Relaxed structures: Li4UO5

In Li4UO5, every Li atom was replaced by Na or Cu. Each began in the structure of Li4UO5, and the atoms and the lattice relaxed within its symmetry.

Li4UO5 (I4/m), relaxed in SOGGA11 (VASP):
{"group": "I4/m", "cell": {"a": 6.505, "c": 4.391}, "sites": [["Li", "8h", 0.0894, 0.6917, 0.5], ["O", "2b", 0, 0, 0.5], ["O", "8h", 0.0934, 0.7083, 0], ["U", "2a", 0, 0, 0]]}

Li4UO5 (I4/m), relaxed in r2SCAN+D4 (our DFT code):
{"group": "I4/m", "cell": {"a": 6.664, "c": 4.43}, "sites": [["Li", "8h", 0.0814, 0.6854, 0.5], ["O", "2b", 0, 0, 0.5], ["O", "8h", 0.088, 0.7106, 0], ["U", "2a", 0, 0, 0]]}

Na4UO5 (I4/m), relaxed in SOGGA11 (VASP):
{"group": "I4/m", "cell": {"a": 7.986, "c": 4.694}, "sites": [["Na", "8h", 0.1159, 0.7082, 0.5], ["O", "2b", 0, 0, 0.5], ["O", "8h", 0.0651, 0.7574, 0], ["U", "2a", 0, 0, 0]]}

Na4UO5 (I4/m), relaxed in r2SCAN+D4 (our DFT code):
{"group": "I4/m", "cell": {"a": 7.452, "c": 4.627}, "sites": [["Na", "8h", 0.0943, 0.6949, 0.5], ["O", "2b", 0, 0, 0.5], ["O", "8h", 0.0803, 0.7409, 0], ["U", "2a", 0, 0, 0]]}

Cu4UO5 (I4/m), unstable to distortion according to a learned potential, relaxed in PBEsol (our DFT code):
{"group": "I4/m", "cell": {"a": 6.917, "c": 4.823}, "sites": [["Cu", "8h", 0.0305, 0.7143, 0.5], ["O", "2b", 0, 0, 0.5], ["O", "8h", 0.0055, 0.7049, 0], ["U", "2a", 0, 0, 0]]}

Cu4UO5 (I4/m), unstable to distortion according to a learned potential, relaxed in r2SCAN+D4 (our DFT code):
{"group": "I4/m", "cell": {"a": 6.935, "c": 4.847}, "sites": [["Cu", "8h", 0.0231, 0.7117, 0.5], ["O", "2b", 0, 0, 0.5], ["O", "8h", 0.0062, 0.7062, 0], ["U", "2a", 0, 0, 0]]}
